Au2CdGeS3Te (Cm)

Au2CdGeS3Te was derived from Cu2CdGeS3Te (Cm) by replacing Cu by Au.

How was it computed?
HSE06: hybrid DFT (VASP), gave the structure
r2SCAN: meta-GGA DFT (VASP), relaxed for itself
MACE-MPA-0: machine-learned potential, relaxed for itself
SCAN+rVV10: meta-GGA DFT (VASP), at the HSE06 geometry

Computing times, on virtual CPUs of a shared Intel Xeon server
Method | k-points | One run
HSE06 (VASP) | 3×3×3 | 11 min on 16 CPUs
r2SCAN (VASP) | 8×8×8 | 8.7 min on 16 CPUs
SCAN+rVV10 (VASP) | 8×8×8 | 13 min on 12 CPUs
MACE-MPA-0 | n/a | under 1 s on 1 CPU
One run is the wall time to compute the 8-atom cell from scratch, at fixed geometry with those k-points, plus any analysis of its bands, orbitals and charges, which differs between methods. Semilocal runs correct the energies, forces and stresses of HSE06 (VASP) for a coarse k-mesh, and a single run's time leaves them out.

Spin-orbit coupling is left out of the properties listed below, though the crystal holds Te. The formation energy's elemental references include the S8 molecule. SCAN+rVV10 is the meta-GGA SCAN with nonlocal correlation for dispersion forces. SCAN+rVV10 typically makes a semiconductor's gap 0.8 eV too narrow. The HSE06 k-mesh is coarse, which can put its gap about 0.05 eV off. The density of states is a broadened average over interpolated bands, and can be 20% or more from the value at the Fermi level itself.

Where are the atoms?
data_Au2CdGeS3Te
_symmetry_space_group_name_H-M 'Cm'
_symmetry_Int_Tables_number 8
_cell_length_a 8.496
_cell_length_b 8.043
_cell_length_c 7.223
_cell_angle_alpha 90
_cell_angle_beta 125.29
_cell_angle_gamma 90
loop_
_atom_site_label
_atom_site_fract_x
_atom_site_fract_y
_atom_site_fract_z
S1 0.15 0 0.3172
S2 0.1208 0.2737 0.7462
Au1 0.0843 0.2003 0.0331
Ge1 0.4769 0 0.5291
Cd1 0.9615 0 0.5248
Te1 0.5594 0 0.2357

What does the calculation predict?
Band gap (eV): HSE06 gives 0.63, r2SCAN gives 0.16, SCAN+rVV10 gives 0.00
Formation energy (eV/atom): HSE06 gives −0.226, r2SCAN gives −0.238, MACE-MPA-0 gives −0.200
Volume per atom (Å³): HSE06 gives 25.18, r2SCAN gives 24.92, MACE-MPA-0 gives 26.84
Bulk modulus (GPa): MACE-MPA-0 gives 20
Density of states at E_F (states/eV per atom): SCAN+rVV10 gives 0.03

What is known of its stability?
At 0 K, MACE-MPA-0 finds a vibration that is very soft or unstable.